Relaxed structures: MgZnO2

The amount of Ga in MgZnO2 was varied, by putting it in place of one Zn atom (site 3 of 3) in cells of 36 and 24 atoms. In each cell the atoms and the lattice relaxed.

Ga substituting for Zn (site 3 of 3) in MgZnO2 (P3m1), 11.1% Ga, relaxed in LDA (VASP):
{"group": "P31m", "cell": {"a": 5.596, "c": 15.35}, "sites": [["Ga", "1a", 0, 0, 0.3333], ["Mg", "1a", 0, 0, 0.6668], ["Mg", "2b", "1/3", "2/3", 0.6648], ["Mg", "3c", 0, 0.6651, 0.499], ["Mg", "3c", 0, 0.6659, 0.832], ["O", "1a", 0, 0, 0.1281], ["O", "1a", 0, 0, 0.4567], ["O", "1a", 0, 0, 0.7935], ["O", "2b", "1/3", "2/3", 0.1291], ["O", "2b", "1/3", "2/3", 0.4629], ["O", "2b", "1/3", "2/3", 0.7921], ["O", "3c", 0, 0.6661, 0.9599], ["O", "3c", 0, 0.6688, 0.626], ["O", "3c", 0, 0.6799, 0.2977], ["Zn", "1a", 0, 0, 0.999], ["Zn", "2b", "1/3", "2/3", 0.3345], ["Zn", "2b", "1/3", "2/3", 0.9998], ["Zn", "3c", 0, 0.6669, 0.1646]]}

Ga substituting for Zn (site 3 of 3) in MgZnO2 (P3m1), 16.7% Ga, spin-polarized, relaxed in LDA (VASP):
24
Lattice="1.6214 2.8084 0 -3.2429 0 0 0 0 30.6449" pbc="T T T"
O 0 0 0.551
Mg 0 0 2.5
O -1.621 0.936 3.135
Mg -1.621 0.936 5.071
O 0 0 5.717
Mg 0 0 7.649
O -1.621 0.936 8.29
Ga -1.621 0.936 10.229
O 0 0 10.787
Zn 0 0 12.942
O -1.621 0.936 13.431
Zn -1.621 0.936 15.448
O 0 0 15.998
Mg 0 0 17.984
O -1.621 0.936 18.529
Mg -1.621 0.936 20.499
O 0 0 21.038
Mg 0 0 23.008
O -1.621 0.936 23.517
Zn -1.621 0.936 25.489
O 0 0 26.053
Zn 0 0 28.028
O -1.621 0.936 28.611
Zn -1.621 0.936 30.568
